Relaxed structures: Nb2AsP

A uniaxial stress strained Nb2AsP along [001]. Positive strain is tensile. Indices refer to the conventional cell of the ordered crystal (Cm). On the tetragonal axes of the simpler crystal in which P and As aren't told apart, [001] is of the type <100>. The atoms and the rest of the lattice relaxed, so that the only stress is the imposed one.

Nb2AsP (Cm), -1.5% uniaxial strain along [001], relaxed in r2SCAN (VASP):
{"group": "Cm", "cell": {"a": 12.139, "b": 3.42, "c": 10.015, "beta": 106.03}, "sites": [["As", "2a", 0.1719, 0.5, 0.3894], ["As", "2a", 0.4142, 0.5, 0.972], ["As", "2a", 0.417, 0.5, 0.6394], ["Nb", "2a", 0.0005, 0.5, 0.1686], ["Nb", "2a", 0.0037, 0.5, 0.8362], ["Nb", "2a", 0.2438, 0, 0.9147], ["Nb", "2a", 0.2481, 0, 0.59], ["Nb", "2a", 0.2552, 0, 0.2451], ["Nb", "2a", 0.4999, 0, 0.4963], ["P", "2a", 0.1642, 0.5, 0.7217], ["P", "2a", 0.1666, 0.5, 0.0567], ["P", "2a", 0.4192, 0.5, 0.3046]]}

Nb2AsP (Cm), -1.5% uniaxial strain along [001], relaxed in PBEsol (VASP):
{"group": "Cm", "cell": {"a": 11.975, "b": 3.404, "c": 9.962, "beta": 106.16}, "sites": [["As", "2a", 0.1726, 0.5, 0.3896], ["As", "2a", 0.4142, 0.5, 0.9722], ["As", "2a", 0.4174, 0.5, 0.6395], ["Nb", "2a", 0.0003, 0.5, 0.1685], ["Nb", "2a", 0.0032, 0.5, 0.8362], ["Nb", "2a", 0.2433, 0, 0.9145], ["Nb", "2a", 0.2478, 0, 0.5901], ["Nb", "2a", 0.255, 0, 0.2448], ["Nb", "2a", 0.4996, 0, 0.4961], ["P", "2a", 0.1644, 0.5, 0.7218], ["P", "2a", 0.1669, 0.5, 0.0567], ["P", "2a", 0.4195, 0.5, 0.3046]]}

Nb2AsP (Cm), +1.5% uniaxial strain along [001], relaxed in r2SCAN (VASP):
{"group": "Cm", "cell": {"a": 12.073, "b": 3.383, "c": 10.32, "beta": 106.64}, "sites": [["As", "2a", 0.1718, 0.5, 0.3894], ["As", "2a", 0.4155, 0.5, 0.9725], ["As", "2a", 0.4178, 0.5, 0.6397], ["Nb", "2a", 0.0001, 0.5, 0.4962], ["Nb", "2a", 0.0011, 0.5, 0.1689], ["Nb", "2a", 0.0039, 0.5, 0.8362], ["Nb", "2a", 0.243, 0, 0.9146], ["Nb", "2a", 0.2466, 0, 0.5898], ["Nb", "2a", 0.2541, 0, 0.2446], ["P", "2a", 0.1639, 0.5, 0.7219], ["P", "2a", 0.1664, 0.5, 0.0561], ["P", "2a", 0.4199, 0.5, 0.3046]]}

Nb2AsP (Cm), +1.5% uniaxial strain along [001], relaxed in PBEsol (VASP):
{"group": "Cm", "cell": {"a": 11.909, "b": 3.365, "c": 10.266, "beta": 106.77}, "sites": [["As", "2a", 0.1725, 0.5, 0.3897], ["As", "2a", 0.4157, 0.5, 0.9728], ["As", "2a", 0.4184, 0.5, 0.6399], ["Nb", "2a", 0.001, 0.5, 0.1688], ["Nb", "2a", 0.0033, 0.5, 0.8362], ["Nb", "2a", 0.2424, 0, 0.9144], ["Nb", "2a", 0.2462, 0, 0.5898], ["Nb", "2a", 0.2538, 0, 0.2442], ["Nb", "2a", 0.4998, 0, 0.496], ["P", "2a", 0.1639, 0.5, 0.7221], ["P", "2a", 0.1666, 0.5, 0.0561], ["P", "2a", 0.4205, 0.5, 0.3047]]}

Nb2AsP (Cm), +3% uniaxial strain along [001], relaxed in r2SCAN (VASP):
{"group": "Cm", "cell": {"a": 12.04, "b": 3.366, "c": 10.472, "beta": 106.95}, "sites": [["As", "2a", 0.1717, 0.5, 0.3894], ["As", "2a", 0.4162, 0.5, 0.9728], ["As", "2a", 0.4182, 0.5, 0.6398], ["Nb", "2a", 0.0002, 0.5, 0.4962], ["Nb", "2a", 0.0013, 0.5, 0.1691], ["Nb", "2a", 0.0039, 0.5, 0.8362], ["Nb", "2a", 0.2427, 0, 0.9146], ["Nb", "2a", 0.2459, 0, 0.5896], ["Nb", "2a", 0.2536, 0, 0.2443], ["P", "2a", 0.1637, 0.5, 0.7221], ["P", "2a", 0.1663, 0.5, 0.0559], ["P", "2a", 0.4203, 0.5, 0.3047]]}

Nb2AsP (Cm), +3% uniaxial strain along [001], relaxed in PBEsol (VASP):
{"group": "Cm", "cell": {"a": 11.88, "b": 3.345, "c": 10.418, "beta": 107.07}, "sites": [["As", "2a", 0.1725, 0.5, 0.3897], ["As", "2a", 0.4165, 0.5, 0.9732], ["As", "2a", 0.4189, 0.5, 0.64], ["Nb", "2a", 0.0013, 0.5, 0.169], ["Nb", "2a", 0.0033, 0.5, 0.8362], ["Nb", "2a", 0.2421, 0, 0.9143], ["Nb", "2a", 0.2455, 0, 0.5897], ["Nb", "2a", 0.2533, 0, 0.2439], ["Nb", "2a", 0.4998, 0, 0.4959], ["P", "2a", 0.1637, 0.5, 0.7222], ["P", "2a", 0.1665, 0.5, 0.0558], ["P", "2a", 0.4209, 0.5, 0.3048]]}

Nb2AsP (Cm), +3% uniaxial strain along [001], other dimensions held, relaxed in r2SCAN (VASP):
{"group": "Cm", "cell": {"a": 12.135, "b": 3.401, "c": 10.472, "beta": 106.8}, "sites": [["As", "2a", 0.1716, 0.5, 0.3894], ["As", "2a", 0.4159, 0.5, 0.9727], ["As", "2a", 0.4179, 0.5, 0.6398], ["Nb", "2a", 0.0002, 0.5, 0.4962], ["Nb", "2a", 0.0011, 0.5, 0.169], ["Nb", "2a", 0.0041, 0.5, 0.8362], ["Nb", "2a", 0.2429, 0, 0.9147], ["Nb", "2a", 0.2462, 0, 0.5897], ["Nb", "2a", 0.2539, 0, 0.2444], ["P", "2a", 0.1639, 0.5, 0.722], ["P", "2a", 0.1664, 0.5, 0.056], ["P", "2a", 0.42, 0.5, 0.3046]]}

Nb2AsP (Cm), +3% uniaxial strain along [001], other dimensions held, relaxed in PBEsol (VASP):
{"group": "Cm", "cell": {"a": 11.97, "b": 3.384, "c": 10.418, "beta": 106.93}, "sites": [["As", "2a", 0.1724, 0.5, 0.3897], ["As", "2a", 0.4162, 0.5, 0.973], ["As", "2a", 0.4186, 0.5, 0.64], ["Nb", "2a", 0.001, 0.5, 0.1689], ["Nb", "2a", 0.0035, 0.5, 0.8362], ["Nb", "2a", 0.2423, 0, 0.9144], ["Nb", "2a", 0.2458, 0, 0.5898], ["Nb", "2a", 0.2536, 0, 0.244], ["Nb", "2a", 0.4998, 0, 0.496], ["P", "2a", 0.1639, 0.5, 0.7222], ["P", "2a", 0.1666, 0.5, 0.056], ["P", "2a", 0.4206, 0.5, 0.3047]]}
